Ga2Al2P3Sb (C2)

Ga2Al2P3Sb was derived from Ga2Al2As3Sb (C2; itself made from GaAs by substitution) by replacing As by P.

We optimised the atoms and lattice with plane-wave r2SCAN in our DFT code, keeping the symmetry. For comparison we relaxed it with the hybrid HSE06 (our DFT code) and PBEsol (our DFT code).

Computing times, on virtual CPUs of a shared AMD EPYC server
Method | k-points | One run
r2SCAN (our DFT code) | 8×8×8 | 3.5 min on 1 CPU
r2SCAN (VASP) | 8×8×8 | not given
PBEsol (our DFT code) | 8×8×8 | 2.2 min on 1 CPU
r2SCAN+D3(BJ) (VASP) | 8×8×8 | not given
DD-r2SCANH (VASP) | 4×4×4 | not given
HSE06 (our DFT code) | 8×8×8 | 85 s on 8 CPUs
One run is the wall time to compute the 8-atom cell from scratch, at fixed geometry with those k-points, plus any analysis of its bands, orbitals and charges, which differs between methods. One run of DD-r2SCANH (VASP) leaves out the run for its permittivity.

Spin-orbit coupling is left out of the properties listed below, though the crystal holds Sb. The formation energy's elemental references include orthorhombic P. The hardness isn't simulated, but is estimated as 0.151 times the shear modulus, by Teter's empirical rule. In tests on known covalent crystals, that was typically within 20% of the measured hardness, and at times 50% off. It leaves out the hardening of real samples by alloying, dopants and other defects.

Property | Method and value
Band gap (eV) | r2SCAN gives 1.41, HSE06 gives 1.75, PBEsol gives 1.00
Formation energy (eV/atom) | r2SCAN gives −0.493, HSE06 gives −0.492, PBEsol gives −0.360
Volume per atom (Å³) | r2SCAN gives 22.33, HSE06 gives 22.36, PBEsol gives 22.16
Bulk modulus (GPa) | PBEsol gives 75
Vickers hardness estimate (GPa) | PBEsol gives 6.5

In r2SCAN the gap is nearly direct; the valence edge is mainly P p and Sb p.

At 0 K, r2SCAN finds no imaginary vibration at the zone centre.

The crystal is monoclinic (C2). Its primitive cell in extended XYZ format, in Å:
8
Lattice="2.8185 6.287 -0.0017 -2.8185 6.287 -0.0017 0 -2.521 5.0411" pbc="T T T"
Al -0.602 0.655 2.022
Al -0.602 9.398 3.015
Ga -0.804 5.752 4.351
Ga -0.804 4.301 0.687
P -2.121 5.027 2.519
P 0.704 2.517 1.251
P 0.704 7.536 3.786
Sb 0.707 6.287 -0.002